Relaxed structures: GaAl2P3

Biaxial strain was applied to GaAl2P3 in the (0001) plane. Positive strain is tensile. Indices refer to the conventional cell of the ordered crystal (P3m1). On the cubic axes of the simpler crystal in which Al and Ga aren't told apart, (0001) is of the type {111}. The atoms and the rest of the lattice relaxed, so that the only stress is the imposed one.

GaAl2P3 (P3m1), -0.8% biaxial strain in the (0001) plane, relaxed in LDA:
{"group": "P3m1", "cell": {"a": 3.802, "c": 9.429}, "sites": [["Al", "1a", 0, 0, 0.9988], ["Al", "1c", "2/3", "1/3", 0.3335], ["Ga", "1b", "1/3", "2/3", 0.666], ["P", "1a", 0, 0, 0.7497], ["P", "1b", "1/3", "2/3", 0.4181], ["P", "1c", "2/3", "1/3", 0.0839]]}

GaAl2P3 (P3m1), -1.6% biaxial strain in the (0001) plane, relaxed in LDA:
{"group": "P3m1", "cell": {"a": 3.772, "c": 9.47}, "sites": [["Al", "1a", 0, 0, 0.998], ["Al", "1c", "2/3", "1/3", 0.3329], ["Ga", "1b", "1/3", "2/3", 0.6654], ["P", "1a", 0, 0, 0.7502], ["P", "1b", "1/3", "2/3", 0.4189], ["P", "1c", "2/3", "1/3", 0.0846]]}

GaAl2P3 (P3m1), -2.4% biaxial strain in the (0001) plane, relaxed in LDA:
{"group": "P3m1", "cell": {"a": 3.741, "c": 9.514}, "sites": [["Al", "1a", 0, 0, 0.9973], ["Al", "1c", "2/3", "1/3", 0.3323], ["Ga", "1b", "1/3", "2/3", 0.6647], ["P", "1a", 0, 0, 0.7507], ["P", "1b", "1/3", "2/3", 0.4197], ["P", "1c", "2/3", "1/3", 0.0853]]}

GaAl2P3 (P3m1), -2.4% biaxial strain in the (0001) plane, other dimensions held, relaxed in LDA:
{"group": "P3m1", "cell": {"a": 3.741, "c": 9.388}, "sites": [["Al", "1a", 0, 0, 0.998], ["Al", "1c", "2/3", "1/3", 0.3328], ["Ga", "1b", "1/3", "2/3", 0.6654], ["P", "1a", 0, 0, 0.7502], ["P", "1b", "1/3", "2/3", 0.419], ["P", "1c", "2/3", "1/3", 0.0847]]}
